Relaxed structures: SnSe

Biaxial strain was applied to SnSe in the (001) plane. Positive strain is tensile. The atoms and the rest of the lattice relaxed, so that the only stress is the imposed one.

SnSe (Fm-3m), -0.75% biaxial strain in the (001) plane, relaxed in rev-vdW-DF2 (VASP):
{"group": "I4/mmm", "cell": {"a": 4.229, "c": 6.033}, "sites": [["Se", "2a", 0, 0, 0], ["Sn", "2b", 0, 0, 0.5]]}

SnSe (Fm-3m), +0.75% biaxial strain in the (001) plane, relaxed in rev-vdW-DF2 (VASP):
{"group": "I4/mmm", "cell": {"a": 4.293, "c": 6.02}, "sites": [["Se", "2a", 0, 0, 0], ["Sn", "2b", 0, 0, 0.5]]}

SnSe (Fm-3m), +1.5% biaxial strain in the (001) plane, relaxed in rev-vdW-DF2 (VASP):
{"group": "I4/mmm", "cell": {"a": 4.325, "c": 6.013}, "sites": [["Se", "2a", 0, 0, 0], ["Sn", "2b", 0, 0, 0.5]]}

SnSe (Fm-3m), +1.5% biaxial strain in the (001) plane, other dimensions held, relaxed in rev-vdW-DF2 (VASP):
{"group": "I4/mmm", "cell": {"a": 4.325, "c": 6.026}, "sites": [["Se", "2a", 0, 0, 0], ["Sn", "2b", 0, 0, 0.5]]}
